Relaxed structures: Cd2OS

In Cd2OS at 1 GPa, every S atom was replaced by Se or Te. Each began in the structure of Cd2OS, and the atoms and the lattice relaxed at 1 GPa within its symmetry.

Cd2OS (P3m1), at 1 GPa, relaxed in BLYP (VASP):
{"group": "P3m1", "cell": {"a": 3.954, "c": 6.507}, "sites": [["Cd", "1a", 0, 0, 0.0008], ["Cd", "1b", "1/3", "2/3", 0.4367], ["O", "1a", 0, 0, 0.3446], ["S", "1b", "1/3", "2/3", 0.8343]]}

Cd2OS (P3m1), at 1 GPa, relaxed in r2SCANh (VASP):
{"group": "P3m1", "cell": {"a": 3.853, "c": 6.315}, "sites": [["Cd", "1a", 0, 0, 0.0012], ["Cd", "1b", "1/3", "2/3", 0.4346], ["O", "1a", 0, 0, 0.3472], ["S", "1b", "1/3", "2/3", 0.8333]]}

Cd2OS (P3m1), at 1 GPa, relaxed in LDA (SIESTA):
{"group": "P3m1", "cell": {"a": 3.774, "c": 6.274}, "sites": [["Cd", "1a", 0, 0, 0.0044], ["Cd", "1b", "1/3", "2/3", 0.4339], ["O", "1a", 0, 0, 0.3474], ["S", "1b", "1/3", "2/3", 0.8306]]}

Cd2OSe (P3m1), at 1 GPa, relaxed in r2SCAN (our DFT code):
{"group": "P3m1", "cell": {"a": 3.903, "c": 6.546}, "sites": [["Cd", "1a", 0, 0, 0.0161], ["Cd", "1b", "1/3", "2/3", 0.4252], ["O", "1a", 0, 0, 0.3472], ["Se", "1b", "1/3", "2/3", 0.8278]]}

Cd2OSe (P3m1), at 1 GPa, relaxed in PBEsol (our DFT code):
{"group": "P3m1", "cell": {"a": 3.872, "c": 6.519}, "sites": [["Cd", "1a", 0, 0, 0.0167], ["Cd", "1b", "1/3", "2/3", 0.4251], ["O", "1a", 0, 0, 0.3476], ["Se", "1b", "1/3", "2/3", 0.8268]]}

Cd2OSe (P3m1), at 1 GPa, relaxed in BLYP (VASP):
{"group": "P3m1", "cell": {"a": 4.029, "c": 6.734}, "sites": [["Cd", "1a", 0, 0, 0.0138], ["Cd", "1b", "1/3", "2/3", 0.4282], ["O", "1a", 0, 0, 0.3443], ["Se", "1b", "1/3", "2/3", 0.83]]}

Cd2OSe (P3m1), at 1 GPa, relaxed in HSE06 (our DFT code):
{"group": "P3m1", "cell": {"a": 3.918, "c": 6.536}, "sites": [["Cd", "1a", 0, 0, 0.0142], ["Cd", "1b", "1/3", "2/3", 0.4271], ["O", "1a", 0, 0, 0.3455], ["Se", "1b", "1/3", "2/3", 0.8295]]}

Cd2OSe (P3m1), at 1 GPa, relaxed in r2SCANh (VASP):
{"group": "P3m1", "cell": {"a": 3.904, "c": 6.554}, "sites": [["Cd", "1a", 0, 0, 0.0153], ["Cd", "1b", "1/3", "2/3", 0.4263], ["O", "1a", 0, 0, 0.3468], ["Se", "1b", "1/3", "2/3", 0.828]]}

Cd2OSe (P3m1), at 1 GPa, relaxed in rev-vdW-DF2 (CP2K):
{"group": "P3m1", "cell": {"a": 3.917, "c": 6.659}, "sites": [["Cd", "1a", 0, 0, 0.0177], ["Cd", "1b", "1/3", "2/3", 0.4258], ["O", "1a", 0, 0, 0.3469], ["Se", "1b", "1/3", "2/3", 0.8259]]}

Cd2OSe (P3m1), at 1 GPa, relaxed in LDA (SIESTA):
{"group": "P3m1", "cell": {"a": 3.822, "c": 6.538}, "sites": [["Cd", "1a", 0, 0, 0.0203], ["Cd", "1b", "1/3", "2/3", 0.4238], ["O", "1a", 0, 0, 0.348], ["Se", "1b", "1/3", "2/3", 0.8242]]}

Cd2OTe (P3m1), at 1 GPa, relaxed in r2SCAN (our DFT code):
{"group": "P3m1", "cell": {"a": 3.993, "c": 6.941}, "sites": [["Cd", "1a", 0, 0, 0.0374], ["Cd", "1b", "1/3", "2/3", 0.4107], ["O", "1a", 0, 0, 0.3468], ["Te", "1b", "1/3", "2/3", 0.8214]]}

Cd2OTe (P3m1), at 1 GPa, relaxed in PBEsol (our DFT code):
{"group": "P3m1", "cell": {"a": 3.937, "c": 6.943}, "sites": [["Cd", "1a", 0, 0, 0.0391], ["Cd", "1b", "1/3", "2/3", 0.4107], ["O", "1a", 0, 0, 0.3473], ["Te", "1b", "1/3", "2/3", 0.8192]]}

Cd2OTe (P3m1), at 1 GPa, relaxed in BLYP (VASP):
{"group": "P3m1", "cell": {"a": 4.137, "c": 7.125}, "sites": [["Cd", "1a", 0, 0, 0.0341], ["Cd", "1b", "1/3", "2/3", 0.4143], ["O", "1a", 0, 0, 0.3434], ["Te", "1b", "1/3", "2/3", 0.8245]]}

Cd2OTe (P3m1), at 1 GPa, relaxed in HSE06 (our DFT code):
{"group": "P3m1", "cell": {"a": 4.017, "c": 6.907}, "sites": [["Cd", "1a", 0, 0, 0.0342], ["Cd", "1b", "1/3", "2/3", 0.4137], ["O", "1a", 0, 0, 0.3449], ["Te", "1b", "1/3", "2/3", 0.8235]]}
